Orthorhombic NbVAu from first principles

NbVAu was built from Nb2Au (Fmmm) by replacing 50% of the Nb by V in an ordered pattern.

Method
r2SCAN: meta-GGA DFT (our DFT code), gave the structure
HSE06: hybrid DFT (our DFT code), relaxed for itself
PBEsol: plane-wave DFT (our DFT code), relaxed for itself
PET-OMat-S: machine-learned potential, relaxed for itself

Computing times, on virtual CPUs of a shared AMD EPYC server
Method | k-points | One run
r2SCAN (our DFT code) | 10×9×9 | 82 s on 1 CPU
r2SCAN (VASP) | 10×9×9 | not given
PBEsol (our DFT code) | 10×9×9 | 61 s on 1 CPU
TM (VASP) | 10×9×9 | not given
TPSS (VASP) | 10×9×9 | not given
HSE06 (our DFT code) | 8×7×7 | 86 s on 6 CPUs
HSE12 (our DFT code) | 8×7×7 | 94 s on 6 CPUs
PET-OMat-S | n/a | under 1 s on 1 CPU
One run is the wall time to compute the 6-atom cell from scratch, at fixed geometry with those k-points, plus any analysis of its bands, orbitals and charges, which differs between methods.

HSE06 tends to make a metal's bands too wide and its moments too large, so a GGA is often nearer to measurement. The density of states is a broadened average over interpolated bands, and can be 20% or more from the value at the Fermi level itself.

Structure
The crystal is orthorhombic (Cmmm). Its primitive cell in POSCAR format:
NbVAu
1.0
-3.4747 0 0
0 4.1661 0
0 -2.0831 -6.6836
V Nb Au
2 2 2
Direct
0.5 0.1707 0.3414
0.5 0.8293 0.6586
0 0.6692 0.3385
0 0.3308 0.6615
0 0 0
0.5 0.5 0

Stability
At 0 K, PBEsol finds no imaginary vibration at the zone centre. Its r2SCAN energy of mixing from Nb2Au and V2Au in the Fmmm structure is +22 meV/atom.

Properties
Formation energy (eV/atom): r2SCAN gives −0.077, HSE06 gives −0.080, PBEsol gives −0.077, PET-OMat-S gives −0.049
Volume per atom (Å³): r2SCAN gives 16.13, HSE06 gives 15.99, PBEsol gives 15.75, PET-OMat-S gives 16.43
Bulk modulus (GPa): r2SCAN gives 188, HSE06 gives 192, PBEsol gives 197, PET-OMat-S gives 171
Density of states within 0.4 eV of E_F (states/eV per atom): r2SCAN gives 0.73, HSE06 gives 0.50, PBEsol gives 0.76
Shear modulus (GPa): r2SCAN gives 59, HSE06 gives 67, PBEsol gives 63, PET-OMat-S gives 46
Debye temperature from elasticity (K): r2SCAN gives 298, HSE06 gives 316, PBEsol gives 307, PET-OMat-S gives 265

It has no band gap in r2SCAN, and the states at the Fermi level are mainly V d and Nb d. It has none in HSE06 or HSE12 either.